Crystal record: Na2AcYTeS3 (Pm)

Na2AcYTeS3 was built from Na2AcYS4 (P2/m) by replacing 25% of the S by Te in an ordered pattern.

How was it computed?
Structure relaxed by r2SCAN in our DFT code. Also run on that structure: the hybrid HSE06 (VASP). Relaxed separately: PBEsol (our DFT code).

Computing times, on virtual CPUs of a shared AMD EPYC server
Method | k-points | One run
r2SCAN (our DFT code) | 4×6×4 | 91 s on 1 CPU
PBEsol (our DFT code) | 4×6×4 | 78 s on 1 CPU
HSE06 (VASP) | 2×4×2 | not given
One run is the wall time to compute the 8-atom cell from scratch, at fixed geometry with those k-points, plus any analysis of its bands, orbitals and charges, which differs between methods. Semilocal runs correct the energies, forces and stresses of HSE06 (VASP) for a coarse k-mesh, and a single run's time leaves them out.

Spin-orbit coupling is left out of the properties listed below, though the crystal holds Ac and Te. The formation energy's elemental references include the S8 molecule. The HSE06 k-mesh is coarse, which can put its gap about 0.05 eV off.

Where are the atoms?
The crystal is monoclinic (Pm). Its primitive cell in fractional coordinates:
a, b, c = 7.276, 4.269, 7.554 Å; α, β, γ = 90°, 112.3°, 90°
Na 0.997 0 0.0243
Na 0.0076 0.5 0.4304
Te 0.2195 0 0.7439
S 0.7237 0 0.226
S 0.2903 0.5 0.2519
S 0.727 0.5 0.7958
Y 0.4992 0.5 0.0111
Ac 0.5358 0 0.5165

What does the calculation predict?
Property | r2SCAN | HSE06 | PBEsol
Band gap (eV) | 2.26 | 2.68 | 1.79
Formation energy (eV/atom) | −1.986 | n/a | −1.707
Volume per atom (Å³) | 27.13 | n/a | 26.26
Mean static permittivity | 13.2 | n/a | 14.3
Bulk modulus (GPa) | n/a | n/a | 37
Harmonic-mean electron mass (m_e) | 0.574 | 0.546 | 0.546

In r2SCAN the gap is direct; the valence edge is mainly Te p; the conduction edge is mainly Y d and Ac d.

What is known of its stability?
At 0 K, r2SCAN finds no imaginary vibration at the zone centre. Its r2SCAN energy of mixing from Na2AcYS4 and Na2AcYTe4 in the P2/m structure is +9 meV/atom.